Crystal record: AuCuSn (Imm2)

This crystal was modelled from AuInSn (Pmn21) by replacing In by Cu.

How was it computed?
The geometry is from r2SCAN (500 eV cutoff) under symmetry constraints. Values from the hybrid HSE06 follow a separate relaxation.

Computing times, on virtual CPUs of a shared AMD EPYC server
Method | k-points | One run
r2SCAN | 11×6×6 | 1.7 min on 1 CPU
r2SCAN+SOC | 11×6×6 | 1.8 min on 2 CPUs
HSE06 | 9×5×5 | 74 s on 4 CPUs
HISS+SOC | 9×5×5 | 3.2 min on 12 CPUs
One run is the wall time to compute the 6-atom cell from scratch, at fixed geometry with those k-points, plus any analysis of its bands, orbitals and charges, which differs between methods.

The cell's proportions changed by 65% as it relaxed. The plasma energy is the unscreened one, from the bands' slopes on the Fermi surface, which was sampled on a fine grid of its own, and not on the k-mesh. It is not the plasmon's energy, which is shifted by transitions between bands. Among metals that have been measured, Drude fits to optical data mostly come within 10% of such values for simple and noble metals. They are up to about 40% lower for transition metals and their compounds, and lower still for strongly correlated ones. The mean over directions is a root mean square. Spin-orbit coupling can matter with Au: in tests on metals with 5d elements, it lowered the plasma energy by 5% typically and 17% at most. The product ρλ of resistivity and mean free path follows from the Fermi surface alone, which was sampled on a fine grid of its own, and not on the k-mesh. It assumes one mean free path λ for all electrons, and gives neither ρ nor λ by itself. The smaller it is, the less resistivity a thin film's or wire's surfaces add. As a guide to real films it is rough: among metals that have been measured, fits to resistivity against thickness match it for some, and are larger for most, at times tenfold. The mean over directions is a harmonic one. Spin-orbit coupling can matter with Au: in tests on W and Pt, it raised ρλ by 10 to 25%. HSE06 tends to make a metal's bands too wide and its moments too large, so a GGA is often nearer to measurement.

Where are the atoms?
The crystal is orthorhombic (Imm2). Its 6-atom cell in POSCAR format:
AuCuSn
1.0
3.6542 0 0
0 4.4378 0
0 0 7.1585
Cu Sn Au
2 2 2
Direct
0 0.75 0.2183
0.5 0.25 0.7183
0 0.75 0.7878
0.5 0.25 0.2878
0 0.25 0.0021
0.5 0.75 0.5021

What does the calculation predict?
Method | Formation energy (eV/atom) | Volume per atom (Å³) | Drude plasma energy (mean over directions), in eV | Resistivity times mean free path, ρλ (mean over directions), in 10⁻¹⁶ Ω m²
r2SCAN | 0.004 | 19.35 | 7.32 | 10.5
HSE06 | −0.058 | 19.21 | n/a | n/a

It has no band gap in r2SCAN. It has none in HSE06 or HISS+SOC either. The machine-learned potential MACE-MPA-0 has no result, as it relaxes the crystal to another structure.

What is known of its stability?
At 0 K, PBEsol in a DFT program finds no imaginary vibration at the zone centre.